Relaxed structures: TiSiC2

In TiSiC2, one C atom in 20 (site 3 of 10) was replaced by N, P or As. All runs used one cell of 40 atoms, in which the atoms and the lattice relaxed.

TiSiC2 (Cm), relaxed in r2SCAN:
{"group": "Cm", "cell": {"a": 26.36, "b": 3.199, "c": 5.566, "beta": 94.13}, "sites": [["C", "2a", 0.0013, 0, 0.9832], ["C", "2a", 0.0034, 0.5, 0.5146], ["C", "2a", 0.1002, 0, 0.7013], ["C", "2a", 0.1038, 0.5, 0.2014], ["C", "2a", 0.1957, 0.5, 0.5663], ["C", "2a", 0.1964, 0, 0.0646], ["C", "2a", 0.3043, 0, 0.4351], ["C", "2a", 0.3045, 0.5, 0.9359], ["C", "2a", 0.396, 0, 0.7978], ["C", "2a", 0.3969, 0.5, 0.3], ["Si", "2a", 0.0263, 0, 0.6737], ["Si", "2a", 0.1234, 0.5, 0.5427], ["Si", "2a", 0.1241, 0, 0.0412], ["Si", "2a", 0.3254, 0, 0.7757], ["Si", "2a", 0.3259, 0.5, 0.2759], ["Ti", "2a", 0.0258, 0.5, 0.1737], ["Ti", "2a", 0.2247, 0, 0.4083], ["Ti", "2a", 0.225, 0.5, 0.9081], ["Ti", "2a", 0.4232, 0.5, 0.9734], ["Ti", "2a", 0.4239, 0, 0.477]]}

TiSiC2 (Cm), relaxed in PBE:
{"group": "Cm", "cell": {"a": 26.482, "b": 3.21, "c": 5.587, "beta": 94.15}, "sites": [["C", "2a", 0.0014, 0, 0.9829], ["C", "2a", 0.0036, 0.5, 0.5142], ["C", "2a", 0.1002, 0, 0.7012], ["C", "2a", 0.1036, 0.5, 0.2013], ["C", "2a", 0.1957, 0.5, 0.5661], ["C", "2a", 0.1963, 0, 0.0647], ["C", "2a", 0.3043, 0, 0.4353], ["C", "2a", 0.3045, 0.5, 0.936], ["C", "2a", 0.3961, 0, 0.7979], ["C", "2a", 0.3969, 0.5, 0.3002], ["Si", "2a", 0.0265, 0, 0.673], ["Si", "2a", 0.1233, 0.5, 0.5425], ["Si", "2a", 0.1239, 0, 0.0413], ["Si", "2a", 0.3253, 0, 0.7759], ["Si", "2a", 0.3258, 0.5, 0.2761], ["Ti", "2a", 0.0256, 0.5, 0.1736], ["Ti", "2a", 0.2248, 0, 0.4083], ["Ti", "2a", 0.225, 0.5, 0.9081], ["Ti", "2a", 0.4234, 0.5, 0.974], ["Ti", "2a", 0.424, 0, 0.4771]]}

N substituting for C (site 3 of 10) in TiSiC2 (Cm), 1 in 20, spin-polarized, relaxed in r2SCAN:
40
Lattice="0.0008 6.389 0.0004 0.3993 -3.1949 -5.5452 -13.1495 -1.5989 0.0208" pbc="T T T"
Ti -10.718 -1.613 -5.389
C 0.387 -0.002 -5.433
Ti -10.717 1.609 -5.389
C 0.387 3.196 -5.433
C -7.677 -1.608 -5.179
C -7.677 1.603 -5.179
Ti -5.557 -1.599 -5.024
Ti -5.557 1.598 -5.024
N -10.051 -3.197 -4.413
C -10.124 -0.002 -4.419
Si -8.249 -3.197 -4.291
Si -8.264 -0.002 -4.288
C -2.35 -0.003 -3.879
C -2.348 3.198 -3.878
Si -0.424 0 -3.731
Si -0.423 3.194 -3.73
C -4.919 -1.599 -3.13
C -4.917 1.6 -3.131
Si -3.026 -1.597 -2.997
Si -3.022 1.598 -2.996
C 0.148 -1.597 -2.856
C 0.1 1.597 -2.849
Ti -10.997 -0.002 -2.636
Ti -10.937 3.193 -2.648
C -7.846 -0.002 -2.406
C -7.863 3.192 -2.417
Ti -5.741 0 -2.252
Ti -5.746 3.194 -2.254
C -10.338 -1.602 -1.662
C -10.338 1.598 -1.662
Si -8.467 -1.596 -1.526
Si -8.467 1.591 -1.526
C -2.639 1.598 -1.104
C -2.63 4.792 -1.104
Ti -0.577 4.792 -0.952
Ti -0.592 1.597 -0.947
C -5.136 0 -0.343
C -5.14 3.195 -0.347
Si -3.241 0.001 -0.218
Si -3.243 3.195 -0.219

N substituting for C (site 3 of 10) in TiSiC2 (Cm), 1 in 20, spin-polarized, relaxed in PBE:
40
Lattice="0.0004 6.41 0.0003 0.3998 -3.2052 -5.5662 -13.211 -1.6034 0.0171" pbc="T T T"
C 0.386 -0.002 -5.456
C 0.385 3.206 -5.455
Ti -10.776 -1.617 -5.413
Ti -10.776 1.615 -5.413
C -7.714 -1.612 -5.202
C -7.714 1.609 -5.202
Ti -5.584 -1.604 -5.043
Ti -5.584 1.604 -5.042
N -10.107 -3.206 -4.432
C -10.175 -0.001 -4.437
Si -8.285 -3.206 -4.31
Si -8.301 -0.001 -4.308
C -2.362 -0.003 -3.895
C -2.36 3.207 -3.894
Si -0.43 -0.001 -3.744
Si -0.429 3.206 -3.744
C -4.942 -1.605 -3.141
C -4.94 1.604 -3.142
Si -3.039 -1.603 -3.009
Si -3.034 1.603 -3.009
C 0.146 -1.603 -2.868
C 0.098 1.602 -2.861
Ti -10.992 3.204 -2.661
Ti -11.052 -0.001 -2.649
C -7.886 -0.001 -2.419
C -7.904 3.204 -2.429
Ti -5.771 0 -2.26
Ti -5.776 3.204 -2.263
C -10.389 -1.605 -1.669
C -10.389 1.604 -1.669
Si -8.504 -1.6 -1.534
Si -8.504 1.598 -1.534
C -2.647 1.603 -1.11
C -2.638 4.807 -1.111
Ti -0.593 1.602 -0.954
Ti -0.576 4.807 -0.959
C -5.157 0 -0.345
C -5.163 3.206 -0.349
Si -3.251 0 -0.221
Si -3.254 3.206 -0.222

P substituting for C (site 3 of 10) in TiSiC2 (Cm), 1 in 20, spin-polarized, relaxed in r2SCAN:
40
Lattice="0.0005 6.4221 -0.0002 0.4064 -3.2109 -5.5754 -13.4396 -1.6067 0.0171" pbc="T T T"
Ti -11.164 -1.424 -5.543
C 0.239 -0.004 -5.481
Ti -11.159 1.425 -5.542
C 0.244 3.212 -5.48
C -7.689 -1.578 -5.22
C -7.689 1.577 -5.22
Ti -5.607 -1.594 -5.057
Ti -5.608 1.594 -5.057
C -10.283 -0.001 -4.463
P -10.27 -3.209 -4.439
Si -8.095 -3.211 -4.297
Si -8.403 -0.001 -4.325
C -2.427 0.009 -3.893
C -2.437 3.202 -3.896
Si -0.489 0.004 -3.744
Si -0.493 3.206 -3.747
C -5.015 -1.593 -3.142
C -5.021 1.592 -3.138
Si -3.109 -1.603 -3.013
Si -3.122 1.602 -3.015
C 0.01 -1.607 -2.868
C 0.146 1.606 -2.865
Ti -11.169 0 -2.653
Ti -11.396 3.21 -2.45
C -7.997 0 -2.423
C -7.892 3.211 -2.38
Ti -5.875 -0.002 -2.269
Ti -5.807 3.212 -2.248
C -10.504 -1.616 -1.656
C -10.504 1.615 -1.655
Si -8.614 -1.609 -1.529
Si -8.613 1.609 -1.528
C -2.724 1.603 -1.12
C -2.747 4.819 -1.119
Ti -0.675 1.603 -0.981
Ti -0.705 4.817 -0.968
C -5.235 0 -0.366
C -5.196 3.21 -0.346
Si -3.329 -0.002 -0.227
Si -3.306 3.212 -0.221

P substituting for C (site 3 of 10) in TiSiC2 (Cm), 1 in 20, spin-polarized, relaxed in PBE:
40
Lattice="0.0011 6.4424 -0.0001 0.4109 -3.221 -5.5939 -13.5008 -1.613 0.0243" pbc="T T T"
Ti -11.217 -1.432 -5.561
Ti -11.211 1.432 -5.559
C 0.239 -0.004 -5.492
C 0.247 3.22 -5.491
C -7.72 -1.581 -5.237
C -7.72 1.58 -5.237
Ti -5.629 -1.6 -5.071
Ti -5.63 1.598 -5.071
P -10.308 -3.219 -4.453
C -10.333 -0.001 -4.478
Si -8.116 -3.222 -4.31
Si -8.441 -0.001 -4.341
C -2.435 0.008 -3.902
C -2.445 3.212 -3.905
Si -0.496 3.215 -3.751
Si -0.492 0.004 -3.748
C -5.036 -1.597 -3.148
C -5.043 1.596 -3.143
Si -3.118 -1.608 -3.019
Si -3.132 1.607 -3.02
C 0.01 -1.613 -2.871
C 0.147 1.611 -2.868
Ti -11.225 -0.001 -2.658
Ti -11.447 3.219 -2.461
C -8.039 -0.001 -2.431
C -7.927 3.22 -2.385
Ti -5.906 -0.003 -2.274
Ti -5.833 3.222 -2.252
C -10.553 -1.624 -1.661
C -10.552 1.621 -1.659
Si -8.653 -1.616 -1.532
Si -8.651 1.614 -1.532
C -2.731 1.607 -1.12
C -2.755 4.834 -1.119
Ti -0.671 1.607 -0.979
Ti -0.705 4.831 -0.966
C -5.257 -0.001 -0.366
C -5.216 3.22 -0.344
Si -3.339 -0.002 -0.224
Si -3.314 3.221 -0.218

As substituting for C (site 3 of 10) in TiSiC2 (Cm), 1 in 20, spin-polarized, relaxed in r2SCAN:
40
Lattice="-0.0003 6.4303 -0.0002 0.4072 -3.215 -5.5823 -13.4822 -1.6071 0.0149" pbc="T T T"
Ti -11.228 -1.402 -5.566
Ti -11.226 1.403 -5.565
C 0.219 0 -5.491
C 0.222 3.216 -5.491
C -7.694 -1.571 -5.23
C -7.693 1.573 -5.23
Ti -5.615 -1.593 -5.065
Ti -5.615 1.593 -5.065
C -10.315 0 -4.475
As -10.285 -3.214 -4.444
Si -8.045 -3.214 -4.299
Si -8.428 0 -4.332
C -2.438 0.01 -3.898
C -2.451 3.206 -3.901
Si -0.505 3.21 -3.752
Si -0.498 0.006 -3.749
C -5.03 -1.592 -3.145
C -5.037 1.592 -3.141
Si -3.123 -1.604 -3.018
Si -3.136 1.604 -3.019
C -0.008 -1.609 -2.871
C 0.148 1.609 -2.87
Ti -11.198 0.001 -2.657
C -8.024 0 -2.427
Ti -11.462 3.215 -2.429
C -7.899 3.216 -2.375
Ti -5.894 -0.002 -2.273
Ti -5.815 3.217 -2.248
C -10.536 -1.621 -1.655
C -10.535 1.622 -1.654
Si -8.639 -1.611 -1.531
Si -8.639 1.612 -1.531
C -2.735 1.605 -1.124
C -2.766 4.826 -1.123
Ti -0.684 1.606 -0.986
Ti -0.731 4.824 -0.972
C -5.25 0.001 -0.371
C -5.203 3.214 -0.346
Si -3.343 -0.001 -0.229
Si -3.316 3.216 -0.221

As substituting for C (site 3 of 10) in TiSiC2 (Cm), 1 in 20, spin-polarized, relaxed in PBE:
40
Lattice="-0.0001 6.4494 -0.0002 0.4132 -3.2245 -5.5992 -13.5487 -1.6121 0.0249" pbc="T T T"
C 0.223 0.001 -5.498
C 0.225 3.224 -5.498
C -7.728 -1.573 -5.247
C -7.727 1.573 -5.248
Ti -5.638 -1.599 -5.076
Ti -5.639 1.599 -5.076
As -10.316 -3.224 -4.452
C -10.369 0 -4.489
Si -8.048 -3.224 -4.31
Si -8.469 0 -4.347
C -2.447 0.011 -3.904
C -2.46 3.215 -3.908
Si -0.51 3.218 -3.753
Si -0.503 0.007 -3.75
C -5.051 -1.595 -3.149
C -5.059 1.595 -3.144
Si -3.134 -1.608 -3.022
Si -3.148 1.609 -3.022
C -0.012 -1.614 -2.87
C 0.147 1.614 -2.869
Ti -11.261 0.001 -2.661
C -8.069 0 -2.435
Ti -11.523 3.224 -2.436
C -7.936 3.225 -2.377
Ti -5.927 -0.002 -2.276
Ti -5.844 3.227 -2.252
C -10.59 -1.628 -1.66
C -10.589 1.629 -1.659
Si -8.682 -1.617 -1.535
Si -8.681 1.618 -1.534
C -2.743 1.61 -1.122
C -2.776 4.841 -1.12
Ti -0.682 1.611 -0.981
Ti -0.733 4.839 -0.967
C -5.274 0.001 -0.37
C -5.226 3.224 -0.343
Si -3.355 0.001 -0.225
Si -3.328 3.225 -0.217
Ti -11.698 1.815 0.018
Ti -11.697 4.634 0.018
